Orthorhombic In2NiFeF7 from first principles

The starting structure is that of Na2Fe2F7 (Imm2), with the Fe on one of its sites replaced by Ni, and Na replaced by In.

Method
VASP relaxed the atoms and the lattice in PBE+U, with PBE PAW potentials (F, Fe_pv, Ni_pv, In_d), a 520 eV cutoff, Gaussian smearing of 0.05 eV, U = 5.3 eV on Fe d, U = 6.2 eV on Ni d and 4×4×4 k-points along the computed cell's own vectors. r2SCAN was run once at that geometry, with no U, from the same starting spins. The spins are collinear and spin–orbit coupling is left out, so no moment has an orbital part. An atom's moment is the part within a sphere round it, so the atoms' moments needn't add up to the cell's. In a test, such moments on V to Ni lay typically 0.2 to 0.4 μB from measured ordered moments. In a test, a search of spin orders like the one below ended with antiparallel spins for three in four known antiferromagnets, and with parallel ones for seven in eight ferromagnets.

Computing times, on virtual CPUs of a shared Intel Xeon server
Method | k-points | Work | Runs | Total CPU time
PBE+U (VASP) | 4×4×4 | 1 cell of 22 atoms, relaxed | 24 | 52 h
r2SCAN (VASP) | 4×4×4 | 1 cell of 22 atoms, fixed geometry | 1 | 2.5 h
A total includes any relaxation, mostly from another method's geometry, and further runs for band edges, spin states, other properties or references, whose cells and meshes can differ.

The PBE+U formation energy is against the pure elements, each relaxed by the same method but with no U on Fe or Ni. It includes the fitted corrections of Wang et al. (2021) that the Materials Project uses: −0.462 eV for each F, −2.256 eV for each Fe and −2.541 eV for each Ni. In a test on known compounds, such values lay typically 0.05 eV per atom from measured enthalpies, and over 0.18 in one case of ten. It doesn't show whether the crystal is stable against other compounds.

Structure
The crystal is orthorhombic (Imm2). Its 22-atom cell in fractional coordinates:
a, b, c = 7.806, 7.806, 7.806 Å; α, β, γ = 120.96°, 93.84°, 114.75°
F 0.5025 0.8344 0.6682
F 0.1662 0.8344 0.3318
F 0.1843 0.3639 0.4539
F 0.91 0.7304 0.5461
F 0.91 0.3639 0.1796
F 0.1843 0.7304 0.8204
F 0.5802 0.5295 0.6814
F 0.8481 0.8988 0.3186
F 0.8481 0.5295 0.9493
F 0.5802 0.8988 0.0507
F 0.9677 0.9677 0
F 0.284 0.4369 0.8471
F 0.5898 0.4369 0.1529
F 0.7966 0.2966 0.5
Fe 0.3823 0.633 0.7493
Fe 0.8837 0.633 0.2507
Ni 0.8828 0.6288 0.746
Ni 0.8828 0.1369 0.254
In 0.9038 0.1311 0.7727
In 0.3585 0.1311 0.2273
In 0.4422 0.177 0.7348
In 0.4422 0.7074 0.2652

Spin moments in μB, in the same order of atoms:
PBE+U: 0.10 0.10 0.06 0.06 0.06 0.06 0.05 0.05 0.05 0.05 −0.03 0.08 0.08 −0.04 4.39 4.39 −1.84 −1.84 0.01 0.01 0.01 0.01
r2SCAN: 0.12 0.12 0.06 0.06 0.06 0.06 0.06 0.06 0.06 0.06 −0.05 0.10 0.10 −0.06 4.22 4.22 −1.75 −1.75 0.02 0.02 0.02 0.02

Results
Property | Method and value
Net spin moment of the 22-atom cell | PBE+U gives 6.00 μB, r2SCAN gives 5.99 μB
Formation energy | PBE+U gives −2.305 eV/atom
Volume | PBE+U gives 15.69 Å³ per atom

In PBE+U the state given has antiparallel spins that don't cancel, and a gap at the computed k-points. Its spins started with sizes of 5 μB on Fe and 1 μB on Ni. The crystal was first relaxed from a start with parallel spins, and two other patterns of signs were then tried at that geometry. The lower lay 29 meV per atom of Fe or Ni below the first state, so it was relaxed in its turn and is the one given. The first had parallel spins, with a net moment of 14.00 μB for this cell. An order that wasn't tried may lie lower. The relaxation kept the symmetry of the atoms and their starting spins. Any distortions of under 0.02 Å were then averaged out.